Computed properties of Nb6CN2 (P-31m)

Nb6CN2 was derived from Ta6CN2 (P312; itself made from Ta2N by substitution) by replacing Ta by Nb, then rearranging the C and N atoms into a pattern of space group P-31m.

Structure relaxed by PBEsol in the program VASP. Also run on that structure: LAK (VASP). Relaxed separately: the machine-learned potential MACE-MPA-0.

Computing times, on virtual CPUs of a shared server
Method | k-points | One run
PBEsol (VASP) | 7×7×3 | 2.6 min on 6 CPUs
LAK (VASP) | 7×7×3 | 4.7 min on 8 CPUs
MACE-MPA-0 | n/a | under 1 s on 1 CPU
One run is the wall time to compute the 18-atom cell from scratch, at fixed geometry with those k-points, plus any analysis of its bands, orbitals and charges, which differs between methods.

The density of states is a broadened average over interpolated bands, and can be 20% or more from the value at the Fermi level itself. The formation energy's elemental references include diamond-cubic C. The k-mesh alone can make changes of about 3% in the density of states, so its trend here is hardly resolved.

Formation energy (eV/atom): PBEsol gives −0.943, MACE-MPA-0 gives −0.751
Volume per atom (Å³): PBEsol gives 13.33, MACE-MPA-0 gives 13.94
Bulk modulus (GPa): MACE-MPA-0 gives 252
Density of states within 0.4 eV of E_F (states/eV per atom): PBEsol gives 0.38, LAK gives 0.33

It has no band gap in PBEsol, and the states at the Fermi level are mainly Nb d.

At 0 K, MACE-MPA-0 finds no imaginary vibration in a supercell of 72 atoms. In PBEsol another ordering, of space group P312, lies 6 meV/atom lower.

The crystal is trigonal (P-31m). Its primitive cell in extended XYZ format, in Å:
18
Lattice="5.3011 0 0 -2.6505 4.5909 0 0 0 9.8573" pbc="T T T"
C 0 3.061 2.464
C 2.651 1.53 2.464
N 0 3.061 7.393
N 2.651 1.53 7.393
N 0 0 9.835
N 0 0 4.95
Nb 1.759 3.047 3.714
Nb 1.765 3.058 8.627
Nb -0.891 1.543 3.714
Nb -0.885 1.533 8.627
Nb 1.782 0 3.714
Nb 1.771 0 8.627
Nb 0.891 1.543 1.215
Nb 0.885 1.533 6.158
Nb -1.759 3.047 1.215
Nb -1.765 3.058 6.158
Nb 3.519 0 1.215
Nb 3.531 0 6.158